Orthorhombic Ga4PAs2Sb from first principles

Ga4PAs2Sb was derived from Al4PAs2Sb (Pmm2; itself made from In2PAs by substitution) by replacing Al by Ga.

Method
Structure relaxed by PBE in our DFT code. Also run on that structure: r2SCAN (VASP). Relaxed separately: the machine-learned potential PET-OMAD-S.

Computing times, on virtual CPUs of a shared Intel Xeon (Granite Rapids) server
Method | k-points | One run
PBE (our DFT code) | 6×3×4 | 67 s on 1 CPU
r2SCAN (VASP) | 6×3×4 | not given
PET-OMAD-S | n/a | under 1 s on 1 CPU
One run is the wall time to compute the 8-atom cell from scratch, at fixed geometry with those k-points, plus any analysis of its bands, orbitals and charges, which differs between methods.

The formation energy's elemental references include orthorhombic P.

Structure
The crystal is orthorhombic (Pmm2). Its primitive cell in extended XYZ format, in Å:
8
Lattice="4.1024 0 0 0 8.2323 0 0 0 5.7864" pbc="T T T"
Ga 0 1.893 1.426
Ga 2.051 0 4.219
Ga 0 6.34 1.426
Ga 2.051 4.116 4.524
P 0 0 2.885
As 2.051 1.963 5.782
As 2.051 6.269 5.782
Sb 0 4.116 2.889

Properties
Property | PBE | PET-OMAD-S | r2SCAN
Band gap (eV) | 0.00 | n/a | 0.34
Formation energy (eV/atom) | −0.295 | −0.268 | n/a
Volume per atom (Å³) | 24.43 | 23.29 | n/a
Bulk modulus (GPa) | 55 | 62 | n/a
Highest TO phonon at Γ (cm⁻¹) | 334 | 345 | n/a

It has no band gap in PBE.

Stability
At 0 K, PBE finds no imaginary vibration at the zone centre.